Relaxed structures: PtS

The amount of Mg in PtS was varied, by putting it in place of one Pt atom in cells of 32, 16 and 8 atoms. In each cell the atoms and the lattice relaxed.

PtS (P42/mmc), relaxed in HSE06 (VASP):
{"group": "P4_2/mmc", "cell": {"a": 3.506, "c": 6.054}, "sites": [["Pt", "2c", 0, 0.5, 0], ["S", "2e", 0, 0, 0.25]]}

Mg substituting for Pt in PtS (P42/mmc), 6.25% Mg, relaxed in HSE06 (VASP):
{"group": "Fmm2", "cell": {"a": 12.179, "b": 14.1, "c": 13.991}, "sites": [["Mg", "4a", 0, 0, 0.1621], ["Pt", "4a", 0, 0, 0.3695], ["Pt", "4a", 0, 0, 0.6256], ["Pt", "4a", 0, 0, 0.8754], ["Pt", "8c", 0, 0.2485, 0.6232], ["Pt", "8c", 0, 0.2497, 0.876], ["Pt", "16e", 0.2472, 0.1299, 0.7497], ["Pt", "16e", 0.2483, 0.1255, 0.4992], ["S", "16e", 0.124, 0.1251, 0.6242], ["S", "16e", 0.1242, 0.1251, 0.876], ["S", "16e", 0.125, 0.126, 0.3728], ["S", "16e", 0.1286, 0.1305, 0.1251]]}

Mg substituting for Pt in PtS (P42/mmc), 6.25% Mg, relaxed in PBEsol (VASP):
{"group": "Fmm2", "cell": {"a": 12.2, "b": 13.949, "c": 13.88}, "sites": [["Mg", "4a", 0, 0, 0.1723], ["Pt", "4a", 0, 0, 0.3695], ["Pt", "4a", 0, 0, 0.6292], ["Pt", "4a", 0, 0, 0.8699], ["Pt", "8c", 0, 0.2491, 0.6185], ["Pt", "8c", 0, 0.2496, 0.8802], ["Pt", "16e", 0.2476, 0.1342, 0.7493], ["Pt", "16e", 0.2488, 0.1219, 0.4989], ["S", "16e", 0.1243, 0.1255, 0.624], ["S", "16e", 0.1245, 0.1251, 0.8752], ["S", "16e", 0.1253, 0.1265, 0.3734], ["S", "16e", 0.128, 0.1295, 0.1244]]}

Mg substituting for Pt in PtS (P42/mmc), 6.25% Mg, relaxed in r2SCAN (VASP):
{"group": "Fmm2", "cell": {"a": 12.29, "b": 14.053, "c": 13.958}, "sites": [["Mg", "4a", 0, 0, 0.1676], ["Pt", "4a", 0, 0, 0.3695], ["Pt", "4a", 0, 0, 0.6264], ["Pt", "4a", 0, 0, 0.8737], ["Pt", "8c", 0, 0.249, 0.6219], ["Pt", "8c", 0, 0.2496, 0.8771], ["Pt", "16e", 0.2473, 0.131, 0.7495], ["Pt", "16e", 0.2485, 0.1245, 0.499], ["S", "16e", 0.1241, 0.1254, 0.624], ["S", "16e", 0.1244, 0.1251, 0.8756], ["S", "16e", 0.1253, 0.1263, 0.3731], ["S", "16e", 0.1281, 0.1295, 0.1248]]}

Mg substituting for Pt in PtS (P42/mmc), 12.5% Mg, relaxed in HSE06 (VASP):
{"group": "Imm2", "cell": {"a": 7.092, "b": 12.233, "c": 7.0}, "sites": [["Mg", "2b", 0, 0.5, 0.3266], ["Pt", "2a", 0, 0, 0.2476], ["Pt", "2a", 0, 0, 0.7492], ["Pt", "2b", 0, 0.5, 0.7363], ["Pt", "8e", 0.2427, 0.2519, 0.9977], ["S", "8e", 0.2401, 0.1272, 0.7512], ["S", "8e", 0.2484, 0.1247, 0.2447]]}

Mg substituting for Pt in PtS (P42/mmc), 12.5% Mg, relaxed in PBEsol (VASP):
{"group": "Imm2", "cell": {"a": 7.013, "b": 12.24, "c": 6.956}, "sites": [["Mg", "2b", 0, 0.5, 0.3413], ["Pt", "2a", 0, 0, 0.2595], ["Pt", "2a", 0, 0, 0.7358], ["Pt", "2b", 0, 0.5, 0.7346], ["Pt", "8e", 0.2341, 0.2513, 0.9966], ["S", "8e", 0.2409, 0.1271, 0.7484], ["S", "8e", 0.2478, 0.1253, 0.2458]]}

Mg substituting for Pt in PtS (P42/mmc), 12.5% Mg, relaxed in r2SCAN (VASP):
{"group": "Imm2", "cell": {"a": 7.065, "b": 12.339, "c": 6.986}, "sites": [["Mg", "2a", 0, 0, 0.6648], ["Pt", "2a", 0, 0, 0.2651], ["Pt", "2b", 0, 0.5, 0.2549], ["Pt", "2b", 0, 0.5, 0.7492], ["Pt", "8e", 0.2399, 0.2483, 0.0029], ["S", "8e", 0.2413, 0.3732, 0.2498], ["S", "8e", 0.248, 0.3749, 0.7552]]}

Mg substituting for Pt in PtS (P42/mmc), 25% Mg, relaxed in HSE06 (VASP):
{"group": "Fmmm", "cell": {"a": 6.976, "b": 7.238, "c": 12.4}, "sites": [["Mg", "4a", 0, 0, 0], ["Pt", "4b", 0, 0, 0.5], ["Pt", "8f", 0.25, 0.25, 0.25], ["S", "16m", 0, 0.2412, 0.3732]]}

Mg substituting for Pt in PtS (P42/mmc), 25% Mg, relaxed in PBEsol (VASP):
{"group": "Fmmm", "cell": {"a": 6.92, "b": 7.182, "c": 12.419}, "sites": [["Mg", "4a", 0, 0, 0], ["Pt", "4b", 0, 0, 0.5], ["Pt", "8f", 0.25, 0.25, 0.25], ["S", "16m", 0, 0.2411, 0.373]]}

Mg substituting for Pt in PtS (P42/mmc), 25% Mg, relaxed in r2SCAN (VASP):
{"group": "Fmmm", "cell": {"a": 6.955, "b": 7.21, "c": 12.512}, "sites": [["Mg", "4a", 0, 0, 0], ["Pt", "4b", 0, 0, 0.5], ["Pt", "8f", 0.25, 0.25, 0.25], ["S", "16m", 0, 0.2421, 0.3732]]}
